Relaxed structures from a DFT study of Co on Be's site in BeO (P63mc)

They can include metastable forms and reference structures, such as a clean host or a free molecule. Learned potentials proposed many of the starting structures, and made any amorphous part.

A periodic cell (Be111CoO112, charge -3), relaxed in r2SCAN:
224
Lattice="-1.3454 11.6517 -4.3705 -9.4179 6.991 4.3705 9.4179 -2.3303 8.741" pbc="T T T"
O -1.345 8.539 -2.721
O -2.706 10.845 -2.714
O 0.018 10.844 -2.711
O -4.051 13.198 -2.687
Be -1.342 10.107 -2.189
Be -2.712 12.396 -2.13
O -0.022 3.47 -0.902
O -1.372 5.529 -0.543
O -2.702 7.794 -0.538
O 0 7.801 -0.535
O -4.042 10.094 -0.534
O -1.347 10.109 -0.524
O 1.354 10.098 -0.528
O -5.396 12.423 -0.529
O -2.74 12.401 -0.458
O -6.719 14.743 -0.535
Be -2.675 6.22 0.002
Be -0.004 6.199 -0.017
Be -4.039 8.547 0.004
Be 1.349 8.546 -0.004
Be -1.346 8.551 -0.006
Be -5.38 10.875 -0.002
Be -2.7 10.872 0.022
Be 0.008 10.87 0.022
Be -6.729 13.201 0.005
Be -4.047 13.201 0.025
Be -8.059 15.521 0
Be -5.372 15.529 0.001
Co 0.035 1.903 0.148
Be -1.259 3.631 0.061
Be 1.239 3.664 0.054
O -8.019 10.9 1.544
O -5.385 6.203 1.639
O -6.709 8.555 1.613
O -4.029 8.557 1.641
O -1.342 8.552 1.65
O -5.364 10.883 1.64
O -9.419 13.2 1.638
O -6.718 13.211 1.648
O -4.044 3.881 1.65
O -1.406 3.956 1.726
O 1.398 3.978 1.743
O -2.707 6.242 1.66
O -0.003 6.242 1.661
O 2.708 6.247 1.663
O 1.354 8.554 1.654
O 4.047 8.56 1.653
O -2.686 10.866 1.672
O 0.003 10.863 1.674
O 2.691 10.881 1.65
O -4.042 13.211 1.676
O -1.346 13.195 1.673
O -8.067 15.521 1.654
O -5.384 15.54 1.656
Be 0.002 3.028 1.841
O -0.013 1.406 1.989
Be -2.677 3.113 2.206
Be 2.667 3.127 2.221
Be -4.035 5.438 2.187
Be 4.029 5.437 2.181
Be -1.35 5.456 2.194
Be 1.345 5.469 2.2
Be -5.386 7.768 2.228
Be -2.698 7.777 2.188
Be 0.002 7.772 2.179
Be 2.704 7.78 2.185
Be -6.729 10.099 2.175
Be -4.041 10.095 2.192
Be -1.346 10.094 2.193
Be 1.353 10.101 2.189
Be 4.052 10.115 2.198
Be -8.073 12.413 2.218
Be -5.387 12.427 2.196
Be -2.689 12.429 2.185
Be -0.004 12.43 2.182
Be -9.418 14.748 2.191
Be -6.724 14.754 2.192
Be -4.039 14.766 2.19
Be -8.067 17.082 2.179
Be 1.346 0.745 2.252
O -7.91 7.596 3.711
O 4.044 0.777 3.836
O 5.38 3.11 3.831
O -6.697 5.378 3.83
O -4.013 5.41 3.836
O 4.031 5.429 3.838
O -5.257 7.705 3.798
O 5.364 7.731 3.831
O -2.657 7.776 3.836
O 0.009 7.783 3.836
O 2.693 7.774 3.837
O -6.7 10.137 3.794
O -4.031 10.102 3.835
O -1.343 10.105 3.841
O 1.342 10.104 3.838
O 4.011 10.101 3.839
O -5.376 12.437 3.843
O -2.693 12.428 3.841
O 0 12.43 3.839
O -8.055 12.518 3.83
O -6.712 14.783 3.84
O -4.039 14.761 3.84
O 1.385 0.748 3.918
O -2.694 3.094 3.862
O 0.002 3.119 3.948
O 2.699 3.107 3.872
O -1.337 5.458 3.858
O 1.346 5.467 3.863
Be -0.003 1.571 4.338
Be -5.376 6.237 4.343
Be 4.039 -0.769 4.365
Be 2.699 1.551 4.387
Be 5.377 1.555 4.36
Be -1.32 3.875 4.359
Be 1.321 3.881 4.363
Be 4.031 3.881 4.377
Be -8.049 6.208 4.356
Be -2.687 6.216 4.361
Be 0.002 6.222 4.373
Be 2.689 6.217 4.37
Be 5.375 6.207 4.367
Be -4.056 8.526 4.351
Be -1.34 8.547 4.364
Be 1.353 8.55 4.365
Be 4.048 8.556 4.36
Be 6.732 8.561 4.36
Be -5.403 10.863 4.367
Be -2.703 10.872 4.365
Be 0 10.88 4.366
Be 2.701 10.878 4.366
Be -6.745 13.206 4.373
Be -4.043 13.205 4.371
Be -1.349 13.208 4.365
Be -5.377 15.546 4.373
Be -7.233 8.752 4.507
O 6.718 -0.761 5.988
O 2.696 1.557 6.042
O 5.367 1.562 6.01
O -1.359 3.893 6.04
O 1.355 3.893 6.042
O 4.038 3.888 6.026
O 6.716 3.893 6.01
O -5.382 6.212 6.019
O -2.697 6.22 6.015
O -0.003 6.22 6.024
O 2.698 6.217 6.018
O 5.377 6.207 6.019
O -1.344 8.549 6.012
O 1.349 8.549 6.012
O 4.039 8.546 6.014
O -4.038 8.551 6.016
O -5.379 10.878 6.028
O -2.694 10.875 6.014
O -0.001 10.875 6.011
O 2.688 10.875 6.016
O -4.035 13.204 6.021
O -1.345 13.193 6.017
O 1.346 13.193 6.016
O -2.684 15.519 5.995
O -6.741 8.555 6.081
Be 6.735 0.789 6.539
Be -0.003 3.106 6.535
Be -4.044 5.444 6.547
Be -1.354 5.438 6.549
Be -5.4 7.779 6.522
Be -2.705 7.771 6.535
Be 0.001 7.77 6.545
Be 2.703 7.769 6.541
Be -4.048 10.098 6.545
Be -1.35 10.104 6.541
Be 1.349 10.106 6.544
Be -1.34 14.762 6.55
Be 4.04 0.782 6.561
Be 2.691 3.112 6.559
Be 5.386 3.11 6.558
Be 8.072 3.095 6.587
Be 1.349 5.438 6.55
Be 4.039 5.436 6.557
Be 6.729 5.435 6.558
Be 5.383 7.76 6.552
Be 4.038 10.102 6.557
Be -2.694 12.428 6.551
Be 0.003 12.428 6.555
Be 2.698 12.428 6.554
Be -4.026 14.764 6.558
O 7.921 -1.663 8.124
O 4.033 0.78 8.208
O 6.698 0.779 8.175
O -0.001 3.103 8.195
O 2.696 3.102 8.203
O 5.379 3.113 8.204
O -4.035 5.443 8.2
O -1.35 5.439 8.192
O 1.352 5.437 8.19
O 4.04 5.433 8.199
O -2.704 7.769 8.171
O 0 7.775 8.178
O 2.704 7.765 8.173
O -1.35 10.115 8.175
O 1.343 10.111 8.179
O -2.694 12.424 8.2
O 0 12.42 8.203
O -1.345 14.735 8.197
Be 2.696 1.554 8.74
Be 5.402 1.555 8.738
Be -1.342 3.883 8.733
Be 1.347 3.878 8.727
Be 4.041 3.882 8.745
Be -2.691 6.222 8.729
Be 0.003 6.207 8.721
Be 2.699 6.215 8.736
Be -1.369 8.56 8.69
Be 1.368 8.556 8.695
Be -2.693 10.876 8.739
Be -0.002 10.87 8.742
Be -1.345 13.206 8.739
Be 6.799 -0.766 8.751
O 1.347 3.852 10.349
O 0.003 6.208 10.333
O -1.403 8.574 10.279
Be 0.001 7.815 10.754
Be 2.692 3.106 10.929
Be -1.34 5.443 10.936
Be 1.367 5.427 10.92

A periodic cell (Be111CoO112, charge -2, atomic moments summing to 1.1 μB), relaxed in r2SCAN:
224
Lattice="-1.3454 11.6517 -4.3705 -9.4179 6.991 4.3705 9.4179 -2.3303 8.741" pbc="T T T"
O -1.348 8.54 -2.718
O -2.698 10.861 -2.713
O 0.011 10.852 -2.71
O -4.043 13.201 -2.712
Be -1.343 10.107 -2.187
Be -2.695 12.417 -2.153
O -0.096 3.474 -0.706
O -1.403 5.524 -0.534
O -2.706 7.794 -0.535
O -0.005 7.791 -0.531
O -4.041 10.096 -0.536
O -1.347 10.105 -0.525
O 1.353 10.095 -0.526
O -5.386 12.426 -0.536
O -2.726 12.409 -0.477
O -6.713 14.734 -0.535
Co 0.215 1.738 -0.003
Be -1.382 3.935 -0.013
Be -2.712 6.248 0.006
Be 0.013 6.207 -0.013
Be 1.35 8.544 -0.002
Be -4.045 8.553 0.005
Be -1.348 8.553 0
Be -5.377 10.878 -0.006
Be -2.697 10.873 0.016
Be 0.006 10.872 0.014
Be -6.724 13.194 0.004
Be -4.042 13.202 0.014
Be -8.054 15.503 0.006
Be -9.39 17.807 -0.007
O -4.039 3.881 1.649
O -5.387 6.207 1.649
O -6.709 8.554 1.617
O -4.031 8.55 1.648
O -8.052 10.89 1.608
O -5.362 10.886 1.632
O -9.425 13.203 1.65
O -6.718 13.207 1.647
O -1.355 3.899 1.657
O 1.363 3.914 1.712
O -2.703 6.224 1.659
O -0.003 6.222 1.655
O 2.704 6.227 1.661
O -1.343 8.545 1.655
O 1.351 8.544 1.655
O 4.046 8.551 1.654
O -2.684 10.869 1.666
O 0.002 10.864 1.668
O 2.687 10.876 1.652
O -4.036 13.213 1.664
O -1.344 13.206 1.656
O -8.067 15.518 1.66
O -5.379 15.536 1.651
O -0.019 1.516 1.952
Be 1.337 0.776 2.208
Be -2.678 3.101 2.181
Be 0.01 3.077 2.169
Be 2.685 3.105 2.204
Be -4.041 5.436 2.191
Be -1.345 5.439 2.183
Be 1.35 5.444 2.178
Be 4.036 5.434 2.182
Be -5.387 7.772 2.224
Be -2.695 7.772 2.192
Be 0.002 7.765 2.181
Be 2.701 7.77 2.185
Be -6.716 10.105 2.174
Be -4.036 10.097 2.19
Be -1.344 10.093 2.192
Be 1.349 10.095 2.188
Be 4.042 10.106 2.193
Be -8.068 12.422 2.224
Be -5.381 12.43 2.192
Be -2.687 12.431 2.182
Be -0.002 12.429 2.179
Be -9.419 14.753 2.193
Be -6.721 14.752 2.194
Be -4.037 14.762 2.191
Be -8.068 17.084 2.185
O -7.842 7.517 3.701
O 4.049 0.772 3.843
O -2.684 3.103 3.841
O 5.382 3.106 3.835
O -6.685 5.35 3.835
O -4.018 5.42 3.836
O -1.339 5.444 3.84
O 4.03 5.427 3.838
O 1.347 5.453 3.847
O -5.301 7.741 3.825
O 5.362 7.727 3.834
O -2.665 7.768 3.838
O 0.008 7.772 3.837
O 2.689 7.768 3.837
O -6.647 10.148 3.784
O -4.013 10.102 3.836
O -1.338 10.097 3.842
O 1.337 10.098 3.839
O 3.997 10.099 3.836
O -5.364 12.444 3.839
O -2.685 12.428 3.837
O 0 12.427 3.835
O -8.051 12.511 3.831
O -6.711 14.78 3.842
O -4.032 14.764 3.838
O 1.375 0.756 3.894
O 0.001 3.136 3.887
O 2.694 3.107 3.862
Be 0 1.554 4.344
Be 4.041 -0.776 4.37
Be 2.699 1.546 4.379
Be 5.381 1.552 4.365
Be -4.029 3.878 4.368
Be -1.339 3.887 4.375
Be 1.342 3.892 4.375
Be 4.033 3.88 4.373
Be -5.382 6.23 4.356
Be -2.688 6.214 4.364
Be 0.003 6.217 4.369
Be 2.69 6.215 4.368
Be 5.375 6.205 4.367
Be -4.047 8.534 4.363
Be -1.339 8.542 4.369
Be 1.35 8.545 4.368
Be 4.043 8.547 4.36
Be 6.73 8.559 4.361
Be -7.011 8.656 4.432
Be -8.117 10.613 4.425
Be -5.369 10.88 4.363
Be -2.689 10.872 4.367
Be 0 10.876 4.369
Be 2.688 10.873 4.368
Be -6.735 13.204 4.368
Be -4.034 13.209 4.37
Be -1.345 13.204 4.365
Be -5.375 15.542 4.374
O 6.714 -0.763 5.996
O 2.694 1.557 6.035
O 5.37 1.562 6.016
O -1.351 3.892 6.032
O 1.35 3.891 6.033
O 4.035 3.889 6.024
O 6.713 3.895 6.013
O -5.377 6.207 6.023
O -2.688 6.215 6.018
O 0 6.217 6.022
O 2.692 6.217 6.019
O 5.376 6.211 6.019
O -4.025 8.547 6.023
O -1.338 8.544 6.018
O 1.348 8.544 6.018
O 4.037 8.545 6.015
O -5.376 10.877 6.026
O -2.687 10.871 6.018
O 0.002 10.869 6.017
O 2.688 10.871 6.017
O -4.031 13.201 6.02
O -1.343 13.189 6.015
O 1.348 13.187 6.014
O -2.684 15.517 5.997
O -6.709 8.543 6.076
Be 6.725 0.783 6.544
Be -0.002 3.107 6.547
Be -5.381 7.768 6.542
Be -2.693 7.769 6.546
Be 2.698 7.77 6.55
Be -4.04 10.095 6.55
Be -1.345 10.099 6.55
Be -1.34 14.753 6.548
Be 4.035 0.779 6.556
Be 2.693 3.11 6.556
Be 5.378 3.112 6.557
Be 8.059 3.116 6.562
Be -4.038 5.439 6.55
Be -1.346 5.441 6.559
Be 1.346 5.441 6.558
Be 4.036 5.44 6.557
Be 6.722 5.443 6.556
Be 0.004 7.767 6.556
Be 5.384 7.767 6.551
Be 1.349 10.098 6.554
Be 4.041 10.1 6.551
Be -2.69 12.423 6.552
Be 0.003 12.421 6.556
Be 2.696 12.421 6.556
Be -4.026 14.758 6.562
O 7.892 -1.665 8.129
O 4.028 0.776 8.206
O 6.7 0.791 8.191
O -0.001 3.102 8.194
O 2.694 3.103 8.2
O 5.368 3.115 8.208
O -4.031 5.439 8.203
O -1.341 5.441 8.205
O 1.346 5.44 8.201
O 4.036 5.436 8.2
O -2.694 7.769 8.188
O 0.001 7.771 8.197
O 2.696 7.77 8.19
O -1.347 10.104 8.191
O 1.344 10.099 8.196
O -2.695 12.419 8.202
O 0.001 12.411 8.207
O -1.347 14.723 8.194
Be 6.754 -0.784 8.733
Be 2.691 1.552 8.738
Be 5.377 1.553 8.737
Be -1.34 3.883 8.738
Be 1.345 3.875 8.724
Be 4.03 3.887 8.748
Be -2.69 6.219 8.736
Be 2.696 6.218 8.737
Be 1.354 8.549 8.732
Be -1.357 8.553 8.717
Be -2.694 10.874 8.737
Be 0 10.867 8.747
Be -1.348 13.196 8.739
Be 0.003 6.217 8.753
O 1.347 3.841 10.341
O -1.387 8.571 10.329
O 0.005 6.219 10.39
Be 2.692 3.093 10.933
Be -1.355 5.431 10.944
Be 1.383 5.399 10.908
Be -0.016 7.829 10.883

A periodic cell (Be111CoO112, atomic moments summing to 2.9 μB), relaxed in r2SCAN:
224
Lattice="-1.3454 11.6517 -4.3705 -9.4179 6.991 4.3705 9.4179 -2.3303 8.741" pbc="T T T"
O -1.346 8.548 -2.722
O -2.695 10.874 -2.719
O 0.004 10.874 -2.719
O -4.038 13.202 -2.718
Be -1.346 10.101 -2.186
Be -2.708 12.418 -2.133
O 0 3.345 -0.609
O -1.367 5.487 -0.537
O -2.696 7.783 -0.536
O 0.001 7.782 -0.535
O -4.039 10.099 -0.534
O -1.346 10.105 -0.532
O 1.347 10.099 -0.534
O -5.382 12.425 -0.533
O -2.708 12.418 -0.495
O -6.716 14.747 -0.535
Co 0.001 1.554 -0.03
Be -1.362 3.948 -0.005
Be -2.701 6.237 0.001
Be 0.001 6.235 -0.003
Be -4.038 8.55 -0.001
Be -1.346 8.553 -0.001
Be 1.348 8.55 0
Be -5.381 10.875 0
Be -2.694 10.87 0.015
Be 0.003 10.869 0.015
Be -6.723 13.201 -0.002
Be -4.042 13.204 0.015
Be -1.345 13.204 0.009
Be -8.059 15.515 0
Be -9.372 17.819 -0.005
O -4.033 3.882 1.65
O -4.028 8.547 1.649
O -6.706 8.551 1.63
O -8.056 10.89 1.63
O 2.682 10.877 1.649
O -9.418 13.209 1.65
O -6.721 13.211 1.648
O -5.38 15.536 1.649
O -1.342 3.888 1.653
O 1.343 3.887 1.653
O -5.378 6.212 1.651
O -2.691 6.219 1.653
O 0.001 6.218 1.65
O 2.693 6.217 1.654
O -1.343 8.546 1.651
O 1.346 8.545 1.652
O 4.035 8.545 1.652
O -5.377 10.877 1.652
O -2.69 10.871 1.661
O -0.003 10.871 1.661
O -4.039 13.207 1.661
O -1.345 13.204 1.659
O -8.069 15.533 1.652
O 0 1.553 1.866
Be 1.363 0.766 2.238
Be -2.687 3.105 2.186
Be 0 3.127 2.239
Be 2.688 3.104 2.186
Be -4.031 5.436 2.185
Be -1.345 5.443 2.188
Be 1.346 5.442 2.188
Be 4.033 5.431 2.186
Be -5.365 7.767 2.182
Be -2.685 7.771 2.187
Be 0.001 7.77 2.186
Be 2.689 7.768 2.187
Be -6.724 10.1 2.177
Be -4.035 10.098 2.189
Be -1.346 10.096 2.193
Be 1.341 10.098 2.189
Be 4.021 10.099 2.182
Be -8.065 12.444 2.181
Be -5.381 12.429 2.189
Be -2.691 12.428 2.189
Be 0 12.428 2.189
Be -9.417 14.764 2.185
Be -6.722 14.762 2.186
Be -4.038 14.76 2.19
Be -8.068 17.086 2.186
O 4.04 0.777 3.837
O -2.684 3.103 3.84
O 2.686 3.101 3.84
O 5.38 3.106 3.836
O -6.696 5.394 3.833
O -4.023 5.431 3.836
O -1.342 5.439 3.839
O 1.345 5.438 3.839
O 4.027 5.423 3.837
O -7.867 7.649 3.761
O 5.352 7.724 3.833
O -5.329 7.763 3.834
O -2.675 7.768 3.838
O 0.001 7.765 3.837
O 2.68 7.762 3.837
O 6.523 9.98 3.762
O -6.731 10.096 3.833
O -4.034 10.099 3.839
O -1.348 10.097 3.842
O 1.331 10.096 3.839
O 3.985 10.094 3.834
O -5.381 12.43 3.839
O -2.69 12.428 3.839
O -0.001 12.428 3.839
O -8.05 12.477 3.834
O -6.719 14.772 3.836
O -4.039 14.758 3.836
O 1.363 0.766 3.876
O 0.001 3.126 3.877
Be 4.036 -0.775 4.37
Be 2.697 1.551 4.386
Be 5.382 1.554 4.369
Be -4.029 3.879 4.369
Be -1.347 3.89 4.386
Be 1.349 3.889 4.387
Be 4.031 3.876 4.37
Be -5.364 6.205 4.366
Be -2.684 6.214 4.371
Be 0.001 6.214 4.374
Be 2.687 6.21 4.371
Be 5.369 6.193 4.37
Be -6.665 8.528 4.365
Be -4.012 8.544 4.371
Be -1.338 8.544 4.373
Be 1.34 8.543 4.372
Be 4.021 8.536 4.366
Be 6.683 8.498 4.365
Be -8.055 10.937 4.366
Be -5.381 10.875 4.37
Be -2.692 10.876 4.372
Be -0.006 10.875 4.372
Be 2.668 10.874 4.372
Be 5.32 10.859 4.366
Be -6.715 13.226 4.373
Be -4.035 13.203 4.37
Be -1.345 13.204 4.37
Be -5.379 15.542 4.371
Be -2.691 15.527 4.362
O 6.707 -0.769 6.001
O 2.693 1.555 6.031
O 5.378 1.556 6.021
O -1.349 3.888 6.033
O 1.35 3.887 6.034
O 4.036 3.882 6.021
O 6.721 3.891 6.017
O -5.378 6.213 6.019
O -2.688 6.215 6.023
O 0.001 6.214 6.026
O 2.69 6.212 6.023
O 5.378 6.211 6.021
O -6.725 8.54 6.023
O -4.032 8.545 6.022
O -1.342 8.544 6.024
O 1.344 8.543 6.023
O 4.035 8.543 6.018
O -5.385 10.87 6.02
O -2.692 10.873 6.021
O -0.002 10.874 6.022
O 2.688 10.872 6.023
O -4.04 13.195 6.019
O -1.346 13.199 6.021
O 1.35 13.196 6.018
O -2.696 15.515 6.002
Be 6.725 0.78 6.548
Be -1.345 14.754 6.547
Be 4.035 0.777 6.559
Be 0 3.106 6.556
Be 2.694 3.107 6.561
Be 5.381 3.109 6.555
Be 8.065 3.122 6.552
Be -4.034 5.437 6.553
Be -1.343 5.44 6.562
Be 1.345 5.439 6.562
Be 4.036 5.434 6.555
Be 6.725 5.443 6.554
Be -5.375 7.766 6.557
Be -2.689 7.769 6.554
Be 0.001 7.766 6.559
Be 2.691 7.767 6.552
Be 5.377 7.764 6.556
Be -4.037 10.097 6.556
Be -1.346 10.099 6.554
Be 1.343 10.098 6.555
Be 4.032 10.095 6.557
Be -2.692 12.425 6.554
Be 0.001 12.425 6.554
Be 2.695 12.423 6.555
Be -4.044 14.744 6.552
O 4.035 0.777 8.209
O 6.731 0.776 8.204
O 0 3.104 8.202
O 2.694 3.106 8.207
O 5.381 3.11 8.207
O -4.037 5.44 8.202
O -1.343 5.44 8.216
O 1.344 5.439 8.216
O 4.038 5.435 8.203
O -2.692 7.771 8.199
O 0.001 7.766 8.214
O 2.694 7.769 8.198
O -1.346 10.101 8.202
O 1.345 10.1 8.203
O -2.692 12.425 8.205
O 0.001 12.425 8.206
O -1.345 14.762 8.203
Be 2.691 1.552 8.74
Be 5.381 1.555 8.739
Be 1.346 3.876 8.733
Be 4.037 3.884 8.741
Be -2.698 6.22 8.732
Be 2.699 6.218 8.732
Be -1.352 8.55 8.731
Be 1.353 8.549 8.731
Be -2.692 10.875 8.738
Be -0.001 10.874 8.739
Be -1.345 13.203 8.738
Be 0.001 6.215 8.756
O 1.351 3.863 10.372
O 0 6.215 10.439
O -1.36 8.56 10.371
Be 2.7 3.092 10.922
Be -1.395 5.409 10.894
Be 1.396 5.409 10.894
Be 0.001 7.826 10.894

A periodic cell (Be111CoO112, charge +2, atomic moments summing to 2.9 μB), relaxed in r2SCAN:
224
Lattice="-1.3454 11.6517 -4.3705 -9.4179 6.991 4.3705 9.4179 -2.3303 8.741" pbc="T T T"
O -1.345 8.542 -2.719
O -2.696 10.859 -2.714
O 0.006 10.858 -2.711
O -4.052 13.209 -2.71
Be -1.348 10.08 -2.164
Be -2.743 12.395 -2.188
O -2.685 12.43 -0.56
O -0.009 3.337 -0.529
O -1.362 5.476 -0.531
O -2.695 7.781 -0.533
O 0 7.779 -0.532
O -4.041 10.101 -0.532
O -1.347 10.102 -0.532
O 1.348 10.102 -0.531
O -5.381 12.424 -0.532
O -6.718 14.748 -0.534
Co 0.029 1.537 -0.288
Be -1.421 3.974 0.044
Be -2.708 6.243 0.006
Be 0 6.241 0.008
Be -4.035 8.55 0.001
Be -1.345 8.55 0.007
Be 1.347 8.55 0.006
Be -5.379 10.877 0.005
Be -2.691 10.872 0.003
Be -0.001 10.869 0.005
Be 2.69 10.876 0.006
Be -6.722 13.202 0.001
Be -4.038 13.204 0.001
Be -1.345 13.201 -0.005
Be -8.056 15.503 0.005
Be -5.378 15.531 0.004
Be -9.376 17.734 0.046
O -0.003 1.557 1.564
O -6.722 8.546 1.65
O -8.067 10.882 1.647
O -2.69 10.879 1.647
O -0.003 10.878 1.647
O -4.032 13.202 1.647
O -1.345 13.205 1.639
O -4.039 3.885 1.651
O -1.357 3.898 1.663
O 1.357 3.898 1.66
O -5.383 6.215 1.657
O -2.693 6.221 1.656
O 0 6.218 1.658
O 2.694 6.22 1.656
O -4.032 8.548 1.65
O -1.342 8.546 1.654
O 1.345 8.546 1.655
O 4.037 8.548 1.655
O -5.383 10.873 1.657
O 2.684 10.876 1.652
O -9.419 13.205 1.656
O -6.72 13.207 1.651
O -8.067 15.529 1.654
O -5.377 15.536 1.653
Be 1.407 0.74 2.193
Be -2.706 3.115 2.205
Be 2.705 3.117 2.205
Be 0.002 3.169 2.182
Be -4.033 5.437 2.189
Be 4.036 5.435 2.187
Be -1.35 5.462 2.201
Be 1.35 5.462 2.2
Be -5.349 7.764 2.184
Be -2.684 7.775 2.187
Be 0.001 7.775 2.19
Be 2.687 7.772 2.188
Be -6.717 10.107 2.185
Be -4.029 10.102 2.185
Be -1.346 10.101 2.185
Be 1.336 10.1 2.185
Be 4.006 10.096 2.185
Be -5.376 12.431 2.184
Be -2.688 12.427 2.185
Be -0.002 12.426 2.185
Be -8.061 12.458 2.183
Be -9.415 14.761 2.191
Be -6.719 14.759 2.189
Be -4.039 14.75 2.183
Be -8.052 17.07 2.202
O 1.342 0.778 3.811
O 4.039 0.776 3.84
O -2.688 3.104 3.84
O 0.002 3.098 3.811
O 2.691 3.102 3.84
O 5.381 3.105 3.838
O -6.702 5.402 3.839
O -4.027 5.432 3.838
O -1.34 5.437 3.848
O 1.34 5.436 3.848
O 4.029 5.426 3.836
O 5.359 7.735 3.836
O -5.338 7.765 3.839
O -2.678 7.767 3.838
O 0 7.765 3.847
O 2.683 7.764 3.839
O 6.524 9.992 3.841
O -6.733 10.096 3.846
O -4.034 10.099 3.837
O -1.349 10.101 3.836
O 1.331 10.099 3.837
O 3.996 10.096 3.839
O -5.38 12.432 3.837
O -2.689 12.431 3.836
O -0.003 12.431 3.836
O -8.056 12.466 3.838
O -6.721 14.772 3.839
O -4.034 14.761 3.835
O -7.86 7.645 3.862
Be 2.695 1.552 4.374
Be 5.379 1.557 4.373
Be -1.348 3.878 4.365
Be 1.35 3.878 4.365
Be 4.037 3.878 4.375
Be -5.358 6.201 4.378
Be -2.689 6.216 4.368
Be 0 6.217 4.372
Be 2.692 6.212 4.367
Be 5.367 6.185 4.375
Be 6.685 8.437 4.41
Be -4 8.55 4.375
Be 1.343 8.548 4.365
Be 4.015 8.534 4.375
Be -6.593 8.574 4.417
Be -1.343 8.552 4.365
Be -5.358 10.89 4.374
Be -2.688 10.879 4.37
Be -0.009 10.877 4.369
Be 2.657 10.878 4.373
Be 5.267 10.897 4.414
Be -8.001 10.967 4.412
Be -6.709 13.234 4.377
Be -4.033 13.204 4.368
Be -1.346 13.199 4.368
Be 1.341 13.203 4.368
Be -5.379 15.54 4.371
Be -2.691 15.515 4.362
O 6.72 -0.774 6.017
O 2.688 1.552 6.019
O 5.382 1.553 6.025
O -1.344 3.879 6.016
O 1.344 3.878 6.017
O 4.033 3.879 6.025
O 6.723 3.888 6.021
O -5.38 6.214 6.025
O -2.693 6.215 6.022
O 2.694 6.212 6.022
O 5.378 6.209 6.024
O -6.71 8.548 6.03
O -4.028 8.545 6.024
O -1.345 8.548 6.021
O 1.348 8.548 6.022
O 4.034 8.543 6.023
O -5.38 10.873 6.021
O -2.691 10.876 6.022
O -0.003 10.876 6.023
O 2.685 10.874 6.023
O -4.037 13.2 6.019
O -1.346 13.208 6.024
O 1.346 13.201 6.02
O -2.693 15.529 6.017
O 0 6.214 6.06
Be -1.377 5.418 6.514
Be 1.377 5.417 6.511
Be 0.001 7.807 6.515
Be 4.031 0.776 6.556
Be 6.715 0.784 6.557
Be 0 3.097 6.551
Be 2.693 3.099 6.554
Be 5.379 3.109 6.557
Be 8.06 3.135 6.555
Be -4.037 5.433 6.557
Be 4.04 5.43 6.556
Be 6.723 5.438 6.559
Be -5.355 7.76 6.572
Be -2.689 7.772 6.555
Be 2.691 7.768 6.553
Be 5.365 7.752 6.568
Be -4.031 10.1 6.559
Be -1.348 10.106 6.554
Be 1.341 10.105 6.556
Be 4.015 10.091 6.568
Be -2.692 12.424 6.554
Be 0 12.424 6.555
Be 2.69 12.423 6.557
Be -4.056 14.736 6.552
Be -1.348 14.745 6.553
O 4.031 0.778 8.208
O 6.73 0.777 8.218
O 0 3.108 8.205
O 2.689 3.109 8.207
O 5.378 3.113 8.21
O -4.032 5.441 8.208
O -1.343 5.437 8.211
O 1.344 5.436 8.213
O 4.033 5.438 8.209
O -2.688 7.768 8.209
O 0 7.765 8.214
O 2.689 7.766 8.208
O -1.346 10.097 8.208
O 1.344 10.095 8.209
O -2.693 12.426 8.207
O 0.001 12.424 8.209
O -1.345 14.765 8.216
Be -0.001 6.214 8.328
Be 5.359 1.567 8.744
Be 1.345 3.862 8.73
Be 4.034 3.885 8.742
Be -2.706 6.225 8.735
Be 2.707 6.224 8.731
Be -1.362 8.556 8.734
Be 1.362 8.554 8.734
Be -2.695 10.873 8.74
Be -0.001 10.872 8.742
Be -1.347 13.178 8.745
O 1.346 3.879 10.39
O -1.351 8.55 10.388
Be 2.71 3.082 10.924
Be -1.457 5.373 10.914
Be 1.449 5.378 10.891
O 0.002 6.215 10.885
Be 0 7.898 10.915
